Relaxed structures: Hf24Ga6SiC17

A second Si atom was put on C sites at different distances from the first, in Si-doped Hf4GaC3. All runs used one cell of 48 atoms, in which the atoms and the lattice relaxed.

Hf24Ga6SiC17 (P31m), relaxed in r2SCAN:
{"group": "P31m", "cell": {"a": 5.75, "c": 24.558}, "sites": [["C", "1a", 0, 0, 0.8899], ["C", "2b", "1/3", "2/3", 0.6108], ["C", "2b", "1/3", "2/3", 0.89], ["C", "3c", 0, 0.3333, 0.1119], ["C", "3c", 0, 0.3334, 0.3863], ["C", "3c", 0, 0.6666, 0.0009], ["C", "3c", 0, 0.6673, 0.4971], ["Ga", "1a", 0, 0, 0.249], ["Ga", "2b", "1/3", "2/3", 0.2491], ["Ga", "3c", 0, 0.3169, 0.7529], ["Hf", "1a", 0, 0, 0.0534], ["Hf", "1a", 0, 0, 0.4452], ["Hf", "2b", "1/3", "2/3", 0.0534], ["Hf", "2b", "1/3", "2/3", 0.4443], ["Hf", "3c", 0, 0.3335, 0.9485], ["Hf", "3c", 0, 0.3471, 0.5496], ["Hf", "3c", 0, 0.6309, 0.6629], ["Hf", "3c", 0, 0.6663, 0.8432], ["Hf", "3c", 0, 0.6667, 0.1587], ["Hf", "3c", 0, 0.6672, 0.3393], ["Si", "1a", 0, 0, 0.6137]]}

Hf24Ga6SiC17 (P31m), relaxed in PBEsol:
{"group": "P31m", "cell": {"a": 5.709, "c": 24.434}, "sites": [["C", "1a", 0, 0, 0.8903], ["C", "2b", "1/3", "2/3", 0.6101], ["C", "2b", "1/3", "2/3", 0.8904], ["C", "3c", 0, 0.3333, 0.1115], ["C", "3c", 0, 0.3335, 0.3867], ["C", "3c", 0, 0.6666, 0.001], ["C", "3c", 0, 0.6678, 0.4972], ["Ga", "1a", 0, 0, 0.249], ["Ga", "2b", "1/3", "2/3", 0.249], ["Ga", "3c", 0, 0.3172, 0.753], ["Hf", "1a", 0, 0, 0.0533], ["Hf", "1a", 0, 0, 0.4451], ["Hf", "2b", "1/3", "2/3", 0.0533], ["Hf", "2b", "1/3", "2/3", 0.4443], ["Hf", "3c", 0, 0.3335, 0.9486], ["Hf", "3c", 0, 0.3476, 0.5493], ["Hf", "3c", 0, 0.6293, 0.6626], ["Hf", "3c", 0, 0.6662, 0.8436], ["Hf", "3c", 0, 0.6666, 0.1584], ["Hf", "3c", 0, 0.6672, 0.3396], ["Si", "1a", 0, 0, 0.6137]]}

Hf12Ga3SiC8 (P31m), close pair, relaxed in r2SCAN:
{"group": "P31m", "cell": {"a": 5.779, "c": 24.714}, "sites": [["C", "1a", 0, 0, 0.6122], ["C", "1a", 0, 0, 0.8918], ["C", "2b", "1/3", "2/3", 0.8919], ["C", "3c", 0, 0.3332, 0.3836], ["C", "3c", 0, 0.3334, 0.1121], ["C", "3c", 0, 0.6667, 0.4935], ["C", "3c", 0, 0.6668, 0.002], ["Ga", "1a", 0, 0, 0.2478], ["Ga", "2b", "1/3", "2/3", 0.2477], ["Ga", "3c", 0, 0.3478, 0.7567], ["Hf", "1a", 0, 0, 0.054], ["Hf", "1a", 0, 0, 0.4405], ["Hf", "2b", "1/3", "2/3", 0.054], ["Hf", "2b", "1/3", "2/3", 0.4415], ["Hf", "3c", 0, 0.3195, 0.5453], ["Hf", "3c", 0, 0.3333, 0.9501], ["Hf", "3c", 0, 0.6662, 0.3369], ["Hf", "3c", 0, 0.6667, 0.1584], ["Hf", "3c", 0, 0.667, 0.8457], ["Hf", "3c", 0, 0.6951, 0.6693], ["Si", "2b", "1/3", "2/3", 0.6114]]}

Hf12Ga3SiC8 (P31m), close pair, relaxed in PBEsol:
{"group": "P31m", "cell": {"a": 5.735, "c": 24.597}, "sites": [["C", "1a", 0, 0, 0.6115], ["C", "1a", 0, 0, 0.8924], ["C", "2b", "1/3", "2/3", 0.8924], ["C", "3c", 0, 0.3332, 0.3839], ["C", "3c", 0, 0.3334, 0.1117], ["C", "3c", 0, 0.6663, 0.4935], ["C", "3c", 0, 0.6668, 0.0021], ["Ga", "1a", 0, 0, 0.2477], ["Ga", "2b", "1/3", "2/3", 0.2477], ["Ga", "3c", 0, 0.3475, 0.757], ["Hf", "1a", 0, 0, 0.054], ["Hf", "1a", 0, 0, 0.4403], ["Hf", "2b", "1/3", "2/3", 0.054], ["Hf", "2b", "1/3", "2/3", 0.4412], ["Hf", "3c", 0, 0.3189, 0.5448], ["Hf", "3c", 0, 0.3333, 0.9503], ["Hf", "3c", 0, 0.6663, 0.3371], ["Hf", "3c", 0, 0.6667, 0.158], ["Hf", "3c", 0, 0.6671, 0.8462], ["Hf", "3c", 0, 0.6959, 0.6693], ["Si", "2b", "1/3", "2/3", 0.6111]]}

Hf12Ga3SiC8 (C2/m), middle pair, relaxed in r2SCAN:
{"group": "C2/m", "cell": {"a": 5.796, "b": 10.04, "c": 24.618, "beta": 90.01}, "sites": [["C", "2b", 0, 0.5, 0], ["C", "2d", 0, 0.5, 0.5], ["C", "4g", 0, 0.1667, 0], ["C", "4h", 0, 0.1661, 0.5], ["C", "4i", 0.1665, 0, 0.8896], ["C", "8j", 0.1667, 0.3333, 0.8896], ["C", "8j", 0.1668, 0.3333, 0.6129], ["Ga", "4i", 0.1496, 0, 0.2463], ["Ga", "8j", 0.1754, 0.3424, 0.2463], ["Hf", "4i", 0.0003, 0.5, 0.8433], ["Hf", "4i", 0.0359, 0.5, 0.6645], ["Hf", "4i", 0.1668, 0, 0.0521], ["Hf", "4i", 0.1802, 0, 0.4485], ["Hf", "8j", 0.0002, 0.1669, 0.1567], ["Hf", "8j", 0.018, 0.1844, 0.3353], ["Hf", "8j", 0.1594, 0.3263, 0.4475], ["Hf", "8j", 0.1666, 0.3332, 0.0521], ["Si", "4i", 0.1662, 0, 0.6158]]}

Hf12Ga3SiC8 (C2/m), middle pair, relaxed in PBEsol:
{"group": "C2/m", "cell": {"a": 5.754, "b": 9.967, "c": 24.491, "beta": 90.0}, "sites": [["C", "2b", 0, 0.5, 0], ["C", "2d", 0, 0.5, 0.5], ["C", "4g", 0, 0.1668, 0], ["C", "4h", 0, 0.1657, 0.5], ["C", "4i", 0.1666, 0, 0.89], ["C", "8j", 0.1667, 0.3333, 0.89], ["C", "8j", 0.1668, 0.3333, 0.6123], ["Ga", "4i", 0.1502, 0, 0.2461], ["Ga", "8j", 0.1751, 0.3421, 0.2462], ["Hf", "4i", 0.0004, 0.5, 0.8437], ["Hf", "4i", 0.0373, 0.5, 0.6642], ["Hf", "4i", 0.1668, 0, 0.052], ["Hf", "4i", 0.1807, 0, 0.4487], ["Hf", "8j", 0.0003, 0.1669, 0.1563], ["Hf", "8j", 0.0187, 0.1851, 0.3356], ["Hf", "8j", 0.1592, 0.326, 0.4477], ["Hf", "8j", 0.1666, 0.3333, 0.052], ["Si", "4i", 0.1662, 0, 0.6158]]}

Hf12Ga3SiC8 (P-62m), far pair, relaxed in r2SCAN:
{"group": "P-62m", "cell": {"a": 5.798, "c": 24.555}, "sites": [["C", "4h", "1/3", "2/3", 0.3601], ["C", "6i", 0, 0.3333, 0.1363], ["C", "6i", 0, 0.6671, 0.2468], ["Ga", "1a", 0, 0, 0], ["Ga", "2c", "1/3", "2/3", 0], ["Ga", "3g", 0, 0.2924, 0.5], ["Hf", "2e", 0, 0, 0.1952], ["Hf", "4h", "1/3", "2/3", 0.1943], ["Hf", "6i", 0, 0.3473, 0.2992], ["Hf", "6i", 0, 0.6292, 0.412], ["Hf", "6i", 0, 0.6671, 0.0897], ["Si", "2e", 0, 0, 0.3632]]}

Hf12Ga3SiC8 (P-62m), far pair, relaxed in PBEsol:
{"group": "P-62m", "cell": {"a": 5.758, "c": 24.394}, "sites": [["C", "4h", "1/3", "2/3", 0.3597], ["C", "6i", 0, 0.3334, 0.1369], ["C", "6i", 0, 0.6676, 0.2472], ["Ga", "1a", 0, 0, 0], ["Ga", "2c", "1/3", "2/3", 0], ["Ga", "3g", 0, 0.292, 0.5], ["Hf", "2e", 0, 0, 0.1953], ["Hf", "4h", "1/3", "2/3", 0.1944], ["Hf", "6i", 0, 0.3477, 0.2992], ["Hf", "6i", 0, 0.6272, 0.4121], ["Hf", "6i", 0, 0.6672, 0.0901], ["Si", "2e", 0, 0, 0.3637]]}
